Relaxed structures: ZrSnSe2Te2

Sheets with different numbers of (100) layers were taken from layered ZrSnSe2Te2, stacked as in the bulk. Indices refer to the conventional cell of the ordered crystal (P2/m). Each sheet stands free in vacuum, and its atoms and in-plane lattice relaxed.

ZrSnSe2Te2 (P2/m), relaxed in PBE+D3(BJ) (VASP):
{"group": "P2/m", "cell": {"a": 6.808, "b": 3.817, "c": 7.039, "beta": 110.06}, "sites": [["Se", "2m", 0.2374, 0, 0.7397], ["Sn", "1a", 0, 0, 0], ["Te", "2n", 0.2897, 0.5, 0.2717], ["Zr", "1f", 0, 0.5, 0.5]]}

A sheet of ZrSnSe2Te2 (P2/m), 1 layer, relaxed in PBE+D3(BJ) (VASP):
6
Lattice="3.8012 0 0 0 6.9884 0 0 0 16.6858" pbc="T T F"
Te 1.901 1.213 6.476
Se 0 4.628 6.811
Sn 0 0 8.343
Zr 1.901 3.494 8.343
Se 0 2.36 9.875
Te 1.901 5.775 10.21

A sheet of ZrSnSe2Te2 (P2/m), 2 layers, relaxed in PBE+D3(BJ) (VASP):
12
Lattice="3.7919 0 0 0 6.9976 0 0 0 23.0618" pbc="T T F"
Te 1.896 1.251 6.387
Se 0 4.567 6.731
Sn 0 6.927 8.186
Zr 1.896 3.484 8.334
Se 0 2.31 9.801
Te 1.896 5.814 10.12
Te 1.896 3.407 12.942
Se 0 6.91 13.261
Zr 1.896 5.736 14.728
Sn 0 2.293 14.876
Se 0 4.653 16.331
Te 1.896 0.972 16.675
